Computed properties of In4PAs3 (R-3m)

The starting structure is that of InAs (Fm-3m), with 1/4 of the As replaced by P in one ordered arrangement.

How was it computed?
Structure relaxed by r2SCAN in our DFT code. Relaxed separately: PBEsol (our DFT code) and the machine-learned potential MACE-MPA-0.

Computing times, on virtual CPUs of a shared AMD EPYC server
Method | k-points | One run
r2SCAN (our DFT code) | 12×12×12 | 2.6 min on 2 CPUs
r2SCAN (VASP) | 12×12×12 | not given
PBEsol (our DFT code) | 12×12×12 | 91 s on 2 CPUs
OFR2 (VASP) | 12×12×12 | not given
r2SCAN+D3(BJ) (our DFT code) | 12×12×12 | 57 s on 2 CPUs
MS0 (VASP) | 12×12×12 | not given
HSE06 (our DFT code) | 11×11×11 | 2.6 min on 16 CPUs
MACE-MPA-0 | n/a | under 1 s on 1 CPU
One run is the wall time to compute the 8-atom cell from scratch, at fixed geometry with those k-points, plus any analysis of its bands, orbitals and charges, which differs between methods.

The formation energy's elemental references include orthorhombic P. The density of states is a broadened average over interpolated bands, and can be 20% or more from the value at the Fermi level itself.

What does the calculation predict?
Property | r2SCAN | PBEsol | MACE-MPA-0
Formation energy (eV/atom) | −0.140 | −0.049 | −0.032
Volume per atom (Å³) | 22.39 | 21.99 | 22.82
Bulk modulus (GPa) | n/a | 74 | 66
Density of states at E_F (states/eV per atom) | 0.53 | 0.56 | n/a
Shear modulus (GPa) | n/a | 29 | 28
Debye temperature from elasticity (K) | n/a | 246 | 244
Highest phonon at Γ (cm⁻¹) | n/a | 206 | 185

It has no band gap in r2SCAN. It has none in HSE06 either.

What is known of its stability?
At 0 K, PBEsol finds no imaginary vibration at the zone centre.

Where are the atoms?
The crystal is trigonal (R-3m). Its primitive cell in extended XYZ format, in Å:
8
Lattice="-3.9785 0 0 1.9893 -3.4455 0 1.9893 1.1485 13.064" pbc="T T T"
P 1.989 -1.148 6.532
As 0 -2.297 3.303
As 0 0 0
As 0 0 9.761
In -1.989 -1.148 1.666
In 1.989 -1.148 11.398
In 0 -2.297 8.072
In 0 0 4.992